Relaxed structures: Na4AuBr2Cl

In Na4AuBr2Cl, a fraction x of the Br atoms was replaced by I. Every composition used one cell of 8 atoms with 2 of these sites, and the atoms and the lattice relaxed.

Na4AuBr2Cl (P2/m), relaxed in LDA (GPAW):
{"group": "P2/m", "cell": {"a": 6.987, "b": 4.004, "c": 7.08, "beta": 109.2}, "sites": [["Au", "1a", 0, 0, 0], ["Br", "1e", 0.5, 0.5, 0], ["Br", "1g", 0.5, 0, 0.5], ["Cl", "1f", 0, 0.5, 0.5], ["Na", "2m", 0.2422, 0, 0.7387], ["Na", "2n", 0.2489, 0.5, 0.2589]]}

Na4AuBr2Cl (P2/m), relaxed in r2SCAN+D4 (our DFT code):
{"group": "P2/m", "cell": {"a": 7.163, "b": 4.11, "c": 7.228, "beta": 109.32}, "sites": [["Au", "1a", 0, 0, 0], ["Br", "1e", 0.5, 0.5, 0], ["Br", "1g", 0.5, 0, 0.5], ["Cl", "1f", 0, 0.5, 0.5], ["Na", "2m", 0.2429, 0, 0.7391], ["Na", "2n", 0.2494, 0.5, 0.2589]]}

Na4AuBr2Cl (P2/m), relaxed in optB88-vdW (CP2K):
{"group": "P2/m", "cell": {"a": 7.236, "b": 4.168, "c": 7.287, "beta": 109.23}, "sites": [["Au", "1a", 0, 0, 0], ["Br", "1e", 0.5, 0.5, 0], ["Br", "1g", 0.5, 0, 0.5], ["Cl", "1f", 0, 0.5, 0.5], ["Na", "2m", 0.245, 0, 0.7467], ["Na", "2n", 0.2507, 0.5, 0.2598]]}

Na4AuIBrCl (P2/m), relaxed in PBEsol (our DFT code):
{"group": "P2/m", "cell": {"a": 7.227, "b": 4.2, "c": 7.445, "beta": 109.21}, "sites": [["Au", "1a", 0, 0, 0], ["Br", "1g", 0.5, 0, 0.5], ["Cl", "1f", 0, 0.5, 0.5], ["I", "1e", 0.5, 0.5, 0], ["Na", "2m", 0.2302, 0, 0.7257], ["Na", "2n", 0.2425, 0.5, 0.2651]]}

Na4AuIBrCl (P2/m), relaxed in LDA (GPAW):
{"group": "P2/m", "cell": {"a": 7.035, "b": 4.104, "c": 7.281, "beta": 109.24}, "sites": [["Au", "1a", 0, 0, 0], ["Br", "1g", 0.5, 0, 0.5], ["Cl", "1f", 0, 0.5, 0.5], ["I", "1e", 0.5, 0.5, 0], ["Na", "2m", 0.2288, 0, 0.725], ["Na", "2n", 0.2414, 0.5, 0.265]]}

Na4AuIBrCl (P2/m), relaxed in r2SCAN+D4 (our DFT code):
{"group": "P2/m", "cell": {"a": 7.248, "b": 4.211, "c": 7.424, "beta": 109.3}, "sites": [["Au", "1a", 0, 0, 0], ["Br", "1g", 0.5, 0, 0.5], ["Cl", "1f", 0, 0.5, 0.5], ["I", "1e", 0.5, 0.5, 0], ["Na", "2m", 0.2301, 0, 0.7258], ["Na", "2n", 0.2425, 0.5, 0.265]]}

Na4AuIBrCl (P2/m), relaxed in rMS-RPBEl (VASP):
{"group": "P2/m", "cell": {"a": 7.553, "b": 4.304, "c": 7.699, "beta": 109.6}, "sites": [["Au", "1a", 0, 0, 0], ["Br", "1g", 0.5, 0, 0.5], ["Cl", "1f", 0, 0.5, 0.5], ["I", "1e", 0.5, 0.5, 0], ["Na", "2m", 0.2264, 0, 0.727], ["Na", "2n", 0.2501, 0.5, 0.2641]]}

Na4AuIBrCl (P2/m), relaxed in optB88-vdW (CP2K):
{"group": "P2/m", "cell": {"a": 7.312, "b": 4.269, "c": 7.494, "beta": 109.42}, "sites": [["Au", "1a", 0, 0, 0], ["Br", "1g", 0.5, 0, 0.5], ["Cl", "1f", 0, 0.5, 0.5], ["I", "1e", 0.5, 0.5, 0], ["Na", "2m", 0.2297, 0, 0.7266], ["Na", "2n", 0.2397, 0.5, 0.264]]}

Na4AuI2Cl (P2/m), relaxed in LDA (GPAW):
{"group": "P2/m", "cell": {"a": 7.165, "b": 4.228, "c": 7.416, "beta": 109.85}, "sites": [["Au", "1a", 0, 0, 0], ["Cl", "1f", 0, 0.5, 0.5], ["I", "1e", 0.5, 0.5, 0], ["I", "1g", 0.5, 0, 0.5], ["Na", "2m", 0.2221, 0, 0.7316], ["Na", "2n", 0.2263, 0.5, 0.252]]}

Na4AuI2Cl (P2/m), relaxed in r2SCAN+D4 (our DFT code):
{"group": "P2/m", "cell": {"a": 7.397, "b": 4.33, "c": 7.575, "beta": 109.72}, "sites": [["Au", "1a", 0, 0, 0], ["Cl", "1f", 0, 0.5, 0.5], ["I", "1e", 0.5, 0.5, 0], ["I", "1g", 0.5, 0, 0.5], ["Na", "2m", 0.2241, 0, 0.7326], ["Na", "2n", 0.2282, 0.5, 0.2525]]}
